FeNi2Al4 (I4/mmm)

FeNi2Al4 was modelled from FeCo2Al4 (I4/mmm) by replacing Co by Ni.

How was it computed?
We optimised the atoms and lattice with plane-wave r2SCAN in VASP, keeping the symmetry. We then ran PBEsol+SOC (VASP) on the result. For comparison we relaxed it with PBEsol (VASP) and the machine-learned potential MACE-MPA-0.

Computing times, on virtual CPUs of a shared Intel Xeon server
Method | k-points | One run
r2SCAN (VASP) | 9×9×9 | not given
PBEsol (VASP) | 9×9×9 | not given
PBEsol+SOC (VASP) | 9×9×9 | not given
r2SCAN-L (VASP) | 9×9×9 | not given
MACE-MPA-0 | n/a | under 1 s on 1 CPU
PBEsol+DMFT (w2dynamics) | 10×10×10 | 6.8 min on 8 CPUs
One run is the wall time to compute the 7-atom cell from scratch, at fixed geometry with those k-points, plus any analysis of its bands, orbitals and charges, which differs between methods. DMFT's k-points and times are for primitive cells, which can have fewer atoms, and one run covers its bands and all the iterations of its loop.

r2SCAN tends to overstate a metal's moments. The density of states is a broadened average over interpolated bands, and can be 20% or more from the value at the Fermi level itself. The spins were started parallel, and another order may lie lower.

Where are the atoms?
data_FeNi2Al4
_symmetry_space_group_name_H-M 'I4/mmm'
_symmetry_Int_Tables_number 139
_cell_length_a 5.655
_cell_length_b 5.655
_cell_length_c 5.79
_cell_angle_alpha 90
_cell_angle_beta 90
_cell_angle_gamma 90
loop_
_atom_site_label
_atom_site_fract_x
_atom_site_fract_y
_atom_site_fract_z
Al1 0.25 0.25 0.25
Fe1 0 0 0
Ni1 0 0.5 0

What is known of its stability?
At 0 K, MACE-MPA-0 finds no imaginary vibration in a supercell of 56 atoms.

What does the calculation predict?
Property | r2SCAN | PBEsol | PBEsol+SOC | MACE-MPA-0
Formation energy (eV/atom) | −0.462 | −0.497 | n/a | −0.483
Spin moment per atom (μB) | 0.21 | 0.08 | 0.14 | n/a
Volume per atom (Å³) | 13.22 | 13.03 | n/a | 13.26
Bulk modulus (GPa) | 140 | n/a | n/a | 140
Density of states at E_F (states/eV per atom) | 0.33 | 0.55 | 0.50 | n/a
Shear modulus (GPa) | 87 | n/a | n/a | 79

It has no band gap in r2SCAN, and the states at the Fermi level are mainly Ni d and Fe d. WC in the program GPAW has no result, as it didn't converge within the allowed steps. The force field EAM has no result, as it relaxes the crystal to another structure. Dynamical mean-field theory (PBEsol+DMFT in w2dynamics; U = 6.6 eV and J = 0.82 eV on Fe d; U = 8.5 eV and J = 0.93 eV on Ni d) describes the paramagnet at 600 K. Such results depend on U and J. The paramagnet is a Fermi liquid. It has a mass enhancement of 1.6 and no large unscreened d moment.